Relaxed structures: Hf2ZrTiN4

In Hf2ZrTiN4, every Zr atom was replaced by V or Mo. Each began in the structure of Hf2ZrTiN4, and the atoms and the lattice relaxed within its symmetry.

Hf2MoTiN4 (I4/mmm), held on the lattice of Hf2ZrTiN4, relaxed in PBEsol:
{"group": "I4/mmm", "cell": {"a": 4.459, "c": 8.892}, "sites": [["Hf", "4d", 0, 0.5, 0.25], ["Mo", "2a", 0, 0, 0], ["N", "4c", 0, 0.5, 0], ["N", "4e", 0, 0, 0.2568], ["Ti", "2b", 0, 0, 0.5]]}
